Relaxed structures: CaMg5Se6

Films of CaMg5Se6 with (010) faces were cut to different thicknesses. Each has the bulk's composition, and bare surfaces. Indices refer to the conventional cell of the ordered crystal (C2/m). On the cubic axes of the simpler crystal in which Mg and Ca aren't told apart, (010) is of the type {110}. The in-plane lattice was held at the bulk's, and all atoms relaxed.

CaMg5Se6 (C2/m), relaxed in HSE06:
{"group": "C2/m", "cell": {"a": 6.797, "b": 11.782, "c": 6.794, "beta": 109.45}, "sites": [["Ca", "2a", 0, 0, 0], ["Mg", "2d", 0, 0.5, 0.5], ["Mg", "4g", 0, 0.3322, 0], ["Mg", "4h", 0, 0.1661, 0.5], ["Se", "4i", 0.2408, 0.5, 0.2605], ["Se", "8j", 0.2406, 0.3267, 0.7445]]}

The (010) surface of CaMg5Se6 (C2/m), 5.9 Å film, relaxed in HSE06:
12
Lattice="6.7934 -0.0001 0 -2.2636 6.4091 0 0 0 17.0531" pbc="T T F"
Se 4.474 1.524 6.478
Se 0.056 4.885 6.478
Mg 0 0 6.772
Mg 2.265 3.205 6.772
Mg 3.397 0 8.527
Se 1.209 1.548 8.527
Ca -1.132 3.205 8.527
Se 3.321 4.861 8.527
Mg 0 0 10.281
Mg 2.265 3.205 10.281
Se 4.474 1.524 10.575
Se 0.056 4.885 10.575

The (010) surface of CaMg5Se6 (C2/m), 5.9 Å film, relaxed in PBEsol:
12
Lattice="6.7637 0 0 -2.2536 6.3797 0 0 0 17.0531" pbc="T T F"
Se 4.453 1.515 6.478
Se 0.057 4.865 6.478
Mg 0 0 6.753
Mg 2.255 3.19 6.753
Mg 3.382 0 8.527
Se 1.198 1.545 8.527
Ca -1.127 3.19 8.527
Se 3.312 4.835 8.527
Mg 0 0 10.3
Mg 2.255 3.19 10.3
Se 4.453 1.515 10.576
Se 0.057 4.865 10.576

The (010) surface of CaMg5Se6 (C2/m), 5.9 Å film, relaxed in r2SCAN:
12
Lattice="6.8001 0.0002 0 -2.2656 6.4148 0 0 0 17.0531" pbc="T T F"
Se 4.481 1.529 6.479
Se 0.054 4.886 6.479
Mg 0 0 6.769
Mg 2.267 3.208 6.769
Mg 3.4 0 8.527
Se 1.208 1.551 8.527
Ca -1.133 3.207 8.527
Se 3.326 4.864 8.527
Mg 0 0 10.284
Mg 2.267 3.208 10.284
Se 4.481 1.529 10.574
Se 0.054 4.886 10.574

The (010) surface of CaMg5Se6 (C2/m), 11.7 Å film, relaxed in HSE06:
24
Lattice="6.7934 -0.0001 0 -2.2636 6.4091 0 0 0 22.9155" pbc="T T F"
Se 4.508 1.566 6.337
Se 0.022 4.843 6.337
Mg 0 0 6.848
Mg 2.265 3.205 6.845
Mg 3.397 0 8.079
Ca -1.132 3.205 8.348
Se 1.235 1.532 8.525
Se 3.294 4.877 8.525
Se 4.515 1.569 10.505
Se 0.015 4.84 10.505
Mg 2.265 3.205 10.623
Mg 0 0 10.659
Mg 3.397 0 12.292
Mg -1.132 3.205 12.256
Se 1.146 1.635 12.41
Se 3.383 4.774 12.41
Se 4.426 1.672 14.391
Se 0.103 4.737 14.391
Ca 0 0 14.568
Mg 2.265 3.205 14.836
Mg 3.397 0 16.07
Mg -1.132 3.205 16.067
Se 1.153 1.639 16.579
Se 3.376 4.77 16.579

The (010) surface of CaMg5Se6 (C2/m), 11.7 Å film, relaxed in PBEsol:
24
Lattice="6.7637 0 0 -2.2536 6.3797 0 0 0 22.9155" pbc="T T F"
Se 4.481 1.55 6.383
Se 0.029 4.83 6.383
Mg 0 0 6.868
Mg 2.255 3.19 6.867
Mg 3.382 0 8.173
Ca -1.127 3.19 8.366
Se 1.217 1.533 8.566
Se 3.293 4.847 8.566
Se 4.493 1.553 10.496
Se 0.017 4.827 10.496
Mg 2.255 3.19 10.61
Mg 0 0 10.655
Mg 3.382 0 12.306
Mg -1.127 3.19 12.26
Se 1.144 1.637 12.42
Se 3.366 4.743 12.42
Se 4.42 1.657 14.349
Se 0.09 4.723 14.349
Ca 0 0 14.55
Mg 2.255 3.19 14.743
Mg 3.382 0 16.049
Mg -1.127 3.19 16.047
Se 1.156 1.64 16.533
Se 3.355 4.74 16.533

The (010) surface of CaMg5Se6 (C2/m), 11.7 Å film, relaxed in r2SCAN:
24
Lattice="6.8001 0.0002 0 -2.2656 6.4148 0 0 0 22.9155" pbc="T T F"
Se 4.511 1.566 6.348
Se 0.023 4.849 6.348
Mg 0 0 6.843
Mg 2.267 3.208 6.84
Mg 3.4 0 8.099
Ca -1.133 3.207 8.352
Se 1.232 1.537 8.521
Se 3.303 4.878 8.521
Se 4.521 1.571 10.507
Se 0.014 4.844 10.507
Mg 0 0 10.649
Mg 2.267 3.208 10.618
Mg 3.4 0 12.298
Mg -1.133 3.207 12.266
Se 1.147 1.636 12.409
Se 3.388 4.779 12.409
Se 4.435 1.67 14.394
Se 0.099 4.745 14.394
Ca 0 0 14.563
Mg 2.267 3.208 14.817
Mg 3.4 0 16.076
Mg -1.133 3.207 16.073
Se 1.156 1.641 16.567
Se 3.379 4.774 16.567

The (010) surface of CaMg5Se6 (C2/m), 17.6 Å film, relaxed in HSE06:
36
Lattice="6.7934 -0.0001 0 -2.2636 6.4091 0 0 0 28.778" pbc="T T F"
Se 4.505 1.557 6.355
Se 0.025 4.852 6.355
Mg 0 0 6.823
Mg 2.265 3.205 6.818
Mg 3.397 0 8.136
Ca -1.132 3.205 8.371
Se 1.231 1.538 8.505
Se 3.299 4.871 8.505
Se 4.522 1.554 10.515
Mg 2.265 3.205 10.533
Se 0.008 4.855 10.515
Mg 0 0 10.571
Mg 3.397 0 12.392
Se 1.156 1.653 12.355
Mg -1.132 3.205 12.36
Se 3.374 4.756 12.355
Ca 0 0 14.389
Se 4.437 1.666 14.389
Mg 2.265 3.205 14.389
Se 0.093 4.743 14.389
Mg 3.397 0 16.386
Se 1.156 1.653 16.423
Mg -1.132 3.205 16.418
Se 3.374 4.756 16.423
Mg 0 0 18.207
Mg 2.265 3.205 18.245
Se 4.522 1.554 18.263
Se 0.008 4.855 18.263
Se 1.231 1.538 20.273
Se 3.299 4.871 20.273
Ca -1.132 3.205 20.407
Mg 3.397 0 20.642
Mg 0 0 21.955
Mg 2.265 3.205 21.96
Se 4.505 1.557 22.423
Se 0.025 4.852 22.423

The (010) surface of CaMg5Se6 (C2/m), 17.6 Å film, relaxed in PBEsol:
36
Lattice="6.7637 0 0 -2.2536 6.3797 0 0 0 28.778" pbc="T T F"
Se 4.478 1.545 6.41
Se 0.032 4.835 6.41
Mg 2.255 3.19 6.848
Mg 0 0 6.85
Mg 3.382 0 8.229
Ca -1.127 3.19 8.402
Se 1.214 1.536 8.552
Se 3.296 4.844 8.552
Se 4.495 1.544 10.525
Mg 2.255 3.19 10.542
Se 0.015 4.836 10.525
Mg 0 0 10.581
Mg 3.382 0 12.414
Se 1.149 1.645 12.373
Mg -1.127 3.19 12.374
Se 3.361 4.735 12.373
Ca 0 0 14.389
Se 4.427 1.656 14.389
Mg 2.255 3.19 14.389
Se 0.083 4.724 14.389
Mg 3.382 0 16.364
Se 1.149 1.645 16.405
Mg -1.127 3.19 16.404
Se 3.361 4.735 16.405
Mg 0 0 18.197
Mg 2.255 3.19 18.236
Se 4.495 1.544 18.253
Se 0.015 4.836 18.253
Se 1.214 1.536 20.226
Se 3.296 4.844 20.226
Ca -1.127 3.19 20.376
Mg 3.382 0 20.549
Mg 0 0 21.928
Mg 2.255 3.19 21.93
Se 4.478 1.545 22.368
Se 0.032 4.835 22.368

The (010) surface of CaMg5Se6 (C2/m), 17.6 Å film, relaxed in r2SCAN:
36
Lattice="6.8001 0.0002 0 -2.2656 6.4148 0 0 0 28.778" pbc="T T F"
Se 4.508 1.559 6.36
Se 0.026 4.856 6.36
Mg 0 0 6.816
Mg 2.267 3.208 6.81
Mg 3.4 0 8.147
Ca -1.133 3.207 8.369
Se 1.228 1.542 8.499
Se 3.306 4.873 8.499
Se 4.526 1.558 10.511
Mg 2.267 3.208 10.529
Se 0.008 4.857 10.511
Mg 0 0 10.564
Mg 3.4 0 12.39
Se 1.156 1.653 12.355
Mg -1.133 3.207 12.363
Se 3.379 4.762 12.355
Ca 0 0 14.389
Se 4.445 1.665 14.389
Mg 2.267 3.208 14.389
Se 0.09 4.75 14.389
Mg 3.4 0 16.388
Se 1.156 1.653 16.423
Mg -1.133 3.207 16.415
Se 3.379 4.762 16.423
Mg 0 0 18.214
Mg 2.267 3.208 18.249
Se 4.526 1.558 18.267
Se 0.008 4.857 18.267
Se 1.228 1.542 20.279
Se 3.306 4.873 20.279
Ca -1.133 3.207 20.409
Mg 3.4 0 20.631
Mg 0 0 21.962
Mg 2.267 3.208 21.968
Se 4.508 1.559 22.418
Se 0.026 4.856 22.418
